Relaxed structures: ScVO4

In ScVO4, one Sc atom in 8 was replaced by Nb or Bi. All runs used one cell of 48 atoms, in which the atoms and the lattice relaxed.

Nb substituting for Sc in ScVO4 (I41/a), 1 in 8, spin-polarized, relaxed in HSE06:
{"group": "I-4", "cell": {"a": 6.835, "c": 21.236}, "sites": [["Nb", "2c", 0, 0.5, 0.25], ["O", "8g", 0.0367, 0.7156, 0.6666], ["O", "8g", 0.0369, 0.6993, 0.1664], ["O", "8g", 0.0387, 0.2013, 0.415], ["O", "8g", 0.043, 0.2021, 0.9154], ["O", "8g", 0.0486, 0.7787, 0.7926], ["O", "8g", 0.0496, 0.7631, 0.286], ["O", "8g", 0.0498, 0.2899, 0.5406], ["O", "8g", 0.0503, 0.2888, 0.0409], ["Sc", "2a", 0, 0, 0], ["Sc", "2b", 0, 0, 0.5], ["Sc", "2d", 0, 0.5, 0.75], ["Sc", "8g", 0.247, 0.7511, 0.8733], ["V", "4e", 0, 0, 0.2459], ["V", "4f", 0, 0.5, 0.0004], ["V", "8g", 0.248, 0.2482, 0.3744]]}

Nb substituting for Sc in ScVO4 (I41/a), 1 in 8, spin-polarized, relaxed in PBEsol:
{"group": "I-4", "cell": {"a": 6.834, "c": 21.001}, "sites": [["Nb", "2c", 0, 0.5, 0.25], ["O", "8g", 0.0347, 0.7141, 0.6684], ["O", "8g", 0.0351, 0.6951, 0.1673], ["O", "8g", 0.0357, 0.2004, 0.4156], ["O", "8g", 0.0392, 0.2016, 0.9161], ["O", "8g", 0.0461, 0.7845, 0.7929], ["O", "8g", 0.0485, 0.288, 0.5416], ["O", "8g", 0.0489, 0.2869, 0.0418], ["O", "8g", 0.0506, 0.7681, 0.2872], ["Sc", "2a", 0, 0, 0], ["Sc", "2b", 0, 0, 0.5], ["Sc", "2d", 0, 0.5, 0.75], ["Sc", "8g", 0.2479, 0.7507, 0.8746], ["V", "4e", 0, 0, 0.2488], ["V", "4f", 0, 0.5, 0.0003], ["V", "8g", 0.2487, 0.2487, 0.3744]]}

Nb substituting for Sc in ScVO4 (I41/a), 1 in 8, spin-polarized, relaxed in r2SCAN:
{"group": "I-4", "cell": {"a": 6.856, "c": 21.184}, "sites": [["Nb", "2c", 0, 0.5, 0.25], ["O", "8g", 0.0362, 0.7157, 0.6671], ["O", "8g", 0.0362, 0.7001, 0.1666], ["O", "8g", 0.0371, 0.2017, 0.4156], ["O", "8g", 0.0408, 0.2026, 0.9161], ["O", "8g", 0.0481, 0.7788, 0.7928], ["O", "8g", 0.0487, 0.2886, 0.5411], ["O", "8g", 0.0493, 0.2878, 0.0413], ["O", "8g", 0.0496, 0.7641, 0.2867], ["Sc", "2a", 0, 0, 0], ["Sc", "2b", 0, 0, 0.5], ["Sc", "2d", 0, 0.5, 0.75], ["Sc", "8g", 0.2473, 0.7506, 0.8738], ["V", "4e", 0, 0, 0.2464], ["V", "4f", 0, 0.5, 0.0004], ["V", "8g", 0.2483, 0.7515, 0.6253]]}

Nb substituting for Sc in ScVO4 (I41/a), 1 in 8, spin-polarized, relaxed in r2SCAN+D3(BJ)-ATM:
{"group": "I-4", "cell": {"a": 6.844, "c": 21.106}, "sites": [["Nb", "2c", 0, 0.5, 0.25], ["O", "8g", 0.0362, 0.716, 0.6673], ["O", "8g", 0.0362, 0.7002, 0.1668], ["O", "8g", 0.0369, 0.2018, 0.4157], ["O", "8g", 0.0405, 0.2028, 0.9162], ["O", "8g", 0.0479, 0.7787, 0.7929], ["O", "8g", 0.0485, 0.2885, 0.5413], ["O", "8g", 0.049, 0.2876, 0.0415], ["O", "8g", 0.0498, 0.7643, 0.2869], ["Sc", "2a", 0, 0, 0], ["Sc", "2b", 0, 0, 0.5], ["Sc", "2d", 0, 0.5, 0.75], ["Sc", "8g", 0.2474, 0.7506, 0.8738], ["V", "4e", 0, 0, 0.2465], ["V", "4f", 0, 0.5, 0.0004], ["V", "8g", 0.2482, 0.7514, 0.6252]]}

Bi substituting for Sc in ScVO4 (I41/a), 1 in 8, relaxed in HSE06:
{"group": "I-4", "cell": {"a": 6.886, "c": 21.569}, "sites": [["Bi", "2c", 0, 0.5, 0.25], ["O", "8g", 0.0341, 0.1999, 0.9179], ["O", "8g", 0.038, 0.1994, 0.4173], ["O", "8g", 0.0431, 0.7119, 0.1614], ["O", "8g", 0.046, 0.6922, 0.6623], ["O", "8g", 0.047, 0.2896, 0.5405], ["O", "8g", 0.0478, 0.2914, 0.0401], ["O", "8g", 0.0551, 0.8054, 0.2952], ["O", "8g", 0.0584, 0.7881, 0.7881], ["Sc", "2a", 0, 0, 0], ["Sc", "2b", 0, 0, 0.5], ["Sc", "2d", 0, 0.5, 0.75], ["Sc", "8g", 0.2461, 0.252, 0.6227], ["V", "4e", 0, 0, 0.2501], ["V", "4f", 0, 0.5, 0.5002], ["V", "8g", 0.2471, 0.2521, 0.8792]]}

Bi substituting for Sc in ScVO4 (I41/a), 1 in 8, relaxed in PBEsol:
{"group": "I-4", "cell": {"a": 6.885, "c": 21.364}, "sites": [["Bi", "2c", 0, 0.5, 0.25], ["O", "8g", 0.0322, 0.2005, 0.9188], ["O", "8g", 0.0354, 0.1998, 0.4179], ["O", "8g", 0.0416, 0.7144, 0.1623], ["O", "8g", 0.0442, 0.6918, 0.6631], ["O", "8g", 0.0456, 0.2876, 0.5413], ["O", "8g", 0.0469, 0.2895, 0.041], ["O", "8g", 0.0545, 0.805, 0.2958], ["O", "8g", 0.0595, 0.7851, 0.7891], ["Sc", "2a", 0, 0, 0], ["Sc", "2b", 0, 0, 0.5], ["Sc", "2d", 0, 0.5, 0.75], ["Sc", "8g", 0.2459, 0.2528, 0.6229], ["V", "4e", 0, 0, 0.2491], ["V", "4f", 0, 0.5, 0.5001], ["V", "8g", 0.2473, 0.2527, 0.8794]]}

Bi substituting for Sc in ScVO4 (I41/a), 1 in 8, relaxed in r2SCAN:
{"group": "I-4", "cell": {"a": 6.906, "c": 21.503}, "sites": [["Bi", "2c", 0, 0.5, 0.25], ["O", "8g", 0.033, 0.2006, 0.9183], ["O", "8g", 0.0364, 0.2001, 0.4176], ["O", "8g", 0.0422, 0.7135, 0.162], ["O", "8g", 0.0446, 0.6925, 0.6628], ["O", "8g", 0.0457, 0.2884, 0.5409], ["O", "8g", 0.0469, 0.29, 0.0406], ["O", "8g", 0.0541, 0.8048, 0.2955], ["O", "8g", 0.0587, 0.7862, 0.7888], ["Sc", "2a", 0, 0, 0], ["Sc", "2b", 0, 0, 0.5], ["Sc", "2d", 0, 0.5, 0.75], ["Sc", "8g", 0.2461, 0.2526, 0.6229], ["V", "4e", 0, 0, 0.2495], ["V", "4f", 0, 0.5, 0.5001], ["V", "8g", 0.2473, 0.2525, 0.8792]]}

Bi substituting for Sc in ScVO4 (I41/a), 1 in 8, relaxed in r2SCAN+D3(BJ)-ATM:
{"group": "I-4", "cell": {"a": 6.893, "c": 21.424}, "sites": [["Bi", "2c", 0, 0.5, 0.25], ["O", "8g", 0.0328, 0.2008, 0.9185], ["O", "8g", 0.0361, 0.2003, 0.4177], ["O", "8g", 0.0421, 0.714, 0.1623], ["O", "8g", 0.0445, 0.6925, 0.663], ["O", "8g", 0.0454, 0.2882, 0.5411], ["O", "8g", 0.0466, 0.2898, 0.0408], ["O", "8g", 0.0538, 0.8048, 0.2956], ["O", "8g", 0.0589, 0.7858, 0.789], ["Sc", "2a", 0, 0, 0], ["Sc", "2b", 0, 0, 0.5], ["Sc", "2d", 0, 0.5, 0.75], ["Sc", "8g", 0.2461, 0.2526, 0.623], ["V", "4e", 0, 0, 0.2493], ["V", "4f", 0, 0.5, 0.5], ["V", "8g", 0.2473, 0.2526, 0.8793]]}
